Crystal record: Sr2LuFeO6 (Fm-3m)

Sr2LuFeO6 was derived from Sr2ScFeO6 (Fm-3m) by replacing Sc by Lu.

The geometry is from r2SCAN (VASP, 520 eV cutoff) under symmetry constraints. Values from the hybrid HSE06 (VASP) and PBEsol (GPAW) follow a separate relaxation.

Computing times, on virtual CPUs of a shared Intel Xeon server
Method | k-points | One run
r2SCAN (VASP) | 6×6×6 | not given
PBEsol (GPAW) | 6×6×6 | 2.5 min on 4 CPUs
LAK (VASP) | 6×6×6 | not given
r2SCAN+SOC (VASP) | 6×6×6 | not given
HSE06 (VASP) | 3×3×3 | not given
r2SCAN50 (VASP) | 3×3×3 | not given
PBEsol+DMFT (w2dynamics) | 12×12×12 | not given
One run is the wall time to compute the 10-atom cell from scratch, at fixed geometry with those k-points, plus any analysis of its bands, orbitals and charges, which differs between methods. Semilocal runs correct the energies, forces and stresses of HSE06 (VASP) for a coarse k-mesh, and a single run's time leaves them out. DMFT's k-points and times are for primitive cells, which can have fewer atoms, and one run covers its bands and all the iterations of its loop.

A machine-learned potential finds that this structure, once disturbed, distorts and gains at least 5 meV per atom. The HSE06 k-mesh is coarse, which can put its gap about 0.05 eV off. The spins were started parallel, and another order may lie lower.

The crystal is cubic (Fm-3m). Its primitive cell in extended XYZ format, in Å:
10
Lattice="0 3.988 3.988 3.988 0 3.988 3.988 3.988 0" pbc="T T T"
O 1.85 3.988 3.988
O 6.126 3.988 3.988
O 3.988 1.85 3.988
O 3.988 6.126 3.988
O 3.988 3.988 1.85
O 3.988 3.988 6.126
Lu 3.988 3.988 3.988
Fe 0 0 0
Sr 1.994 1.994 1.994
Sr 5.982 5.982 5.982

Property | Method and value
Band gap (eV) | r2SCAN gives 0.72, HSE06 gives 1.81, PBEsol gives 0.21
Formation energy (eV/atom) | r2SCAN gives −2.757, HSE06 gives −2.474, PBEsol gives −2.531
Spin moment per atom (μB) | r2SCAN gives 0.30, HSE06 gives 0.30, PBEsol gives 0.30
Volume per atom (Å³) | r2SCAN gives 12.68, HSE06 gives 12.70, PBEsol gives 12.54

In r2SCAN the valence edge is mainly O p; the conduction edge is mainly Fe d. r2SCAN50 typically makes a semiconductor's gap 2.2 eV too wide. The hybrid r2SCAN50 in the program VASP disagrees on the band gap, giving 3.55 eV. VdW-DF2 in the program VASP disagrees on the volume per atom, giving 13.60 Å³. Dynamical mean-field theory (PBEsol+DMFT in w2dynamics; U = 7.2 eV and J = 0.82 eV on Fe d; a static U of 8 eV on O p; no 4f states) describes the paramagnet at 600 K. Such results depend on U and J. The paramagnet is an insulator, but the Monte Carlo doesn't settle the size of its gap. It has unscreened d moments of up to 2.9 μB.

At 0 K, PBEsol in the program VASP finds it unstable, with imaginary vibration at the zone centre (down to 122i cm⁻¹).